Relaxed structures: WIn2OF5

Hydrostatic pressure was applied to WIn2OF5. The atoms and the lattice relaxed at each pressure.

WIn2OF5 (I4mm), unstable to distortion according to a learned potential, relaxed in PBEsol (Quantum ESPRESSO):
{"group": "I4mm", "cell": {"a": 5.915, "c": 9.382}, "sites": [["F", "2a", 0, 0, 0.0202], ["F", "8c", 0.2315, 0.2315, 0.2048], ["In", "4b", 0, 0.5, 0.0104], ["O", "2a", 0, 0, 0.4248], ["W", "2a", 0, 0, 0.2387]]}

WIn2OF5 (I4mm), unstable to distortion according to a learned potential, relaxed in optPBE-vdW (VASP):
{"group": "I4mm", "cell": {"a": 6.107, "c": 9.244}, "sites": [["F", "2a", 0, 0, 0.0162], ["F", "8c", 0.2285, 0.2285, 0.2092], ["In", "4b", 0, 0.5, 0.0008], ["O", "2a", 0, 0, 0.4295], ["W", "2a", 0, 0, 0.2396]]}

WIn2OF5 (I4mm), at 3 GPa, relaxed in r2SCAN (VASP):
{"group": "I4mm", "cell": {"a": 5.79, "c": 8.73}, "sites": [["F", "2a", 0, 0, 0.0095], ["F", "8c", 0.2374, 0.2374, 0.2089], ["In", "4b", 0, 0.5, 0.4963], ["O", "2a", 0, 0, 0.4426], ["W", "2a", 0, 0, 0.2435]]}

WIn2OF5 (I4mm), at 3 GPa, relaxed in PBEsol (Quantum ESPRESSO):
{"group": "I4mm", "cell": {"a": 5.743, "c": 8.671}, "sites": [["F", "2a", 0, 0, 0.0086], ["F", "8c", 0.2385, 0.2385, 0.2101], ["In", "4b", 0, 0.5, 0.4929], ["O", "2a", 0, 0, 0.4452], ["W", "2a", 0, 0, 0.2439]]}

WIn2OF5 (I4mm), at 3 GPa, relaxed in optPBE-vdW (VASP):
{"group": "I4mm", "cell": {"a": 5.9, "c": 8.702}, "sites": [["F", "2a", 0, 0, 0.0068], ["F", "8c", 0.2364, 0.2364, 0.2132], ["In", "4b", 0, 0.5, 0.4882], ["O", "2a", 0, 0, 0.4447], ["W", "2a", 0, 0, 0.243]]}

WIn2OF5 (I4mm), at 6 GPa, relaxed in r2SCAN (VASP):
{"group": "I4mm", "cell": {"a": 5.688, "c": 8.41}, "sites": [["F", "2a", 0, 0, 0.0032], ["F", "8c", 0.2416, 0.2416, 0.2104], ["In", "4b", 0, 0.5, 0.4907], ["O", "2a", 0, 0, 0.452], ["W", "2a", 0, 0, 0.2456]]}

WIn2OF5 (I4mm), at 6 GPa, relaxed in PBEsol (Quantum ESPRESSO):
{"group": "I4mm", "cell": {"a": 5.642, "c": 8.354}, "sites": [["F", "2a", 0, 0, 0.0023], ["F", "8c", 0.2427, 0.2427, 0.2116], ["In", "4b", 0, 0.5, 0.4873], ["O", "2a", 0, 0, 0.4547], ["W", "2a", 0, 0, 0.2459]]}

WIn2OF5 (I4mm), at 6 GPa, relaxed in optPBE-vdW (VASP):
{"group": "I4mm", "cell": {"a": 5.776, "c": 8.417}, "sites": [["F", "2a", 0, 0, 0.0009], ["F", "8c", 0.2412, 0.2412, 0.2144], ["In", "4b", 0, 0.5, 0.4842], ["O", "2a", 0, 0, 0.4526], ["W", "2a", 0, 0, 0.2444]]}

WIn2OF5 (I4mm), at 12 GPa, relaxed in r2SCAN (VASP):
{"group": "I4mm", "cell": {"a": 5.548, "c": 8.019}, "sites": [["F", "2a", 0, 0, 0.9955], ["F", "8c", 0.2468, 0.2468, 0.21], ["In", "4b", 0, 0.5, 0.4864], ["O", "2a", 0, 0, 0.4657], ["W", "2a", 0, 0, 0.2499]]}

WIn2OF5 (I4mm), at 12 GPa, relaxed in PBEsol (Quantum ESPRESSO):
{"group": "I4mm", "cell": {"a": 5.504, "c": 7.972}, "sites": [["F", "2a", 0, 0, 0.9947], ["F", "8c", 0.248, 0.248, 0.2113], ["In", "4b", 0, 0.5, 0.4831], ["O", "2a", 0, 0, 0.4679], ["W", "2a", 0, 0, 0.2499]]}

WIn2OF5 (I4mm), at 12 GPa, relaxed in optPBE-vdW (VASP):
{"group": "I4mm", "cell": {"a": 5.618, "c": 8.052}, "sites": [["F", "2a", 0, 0, 0.9927], ["F", "8c", 0.2474, 0.2474, 0.2149], ["In", "4b", 0, 0.5, 0.481], ["O", "2a", 0, 0, 0.4634], ["W", "2a", 0, 0, 0.2464]]}
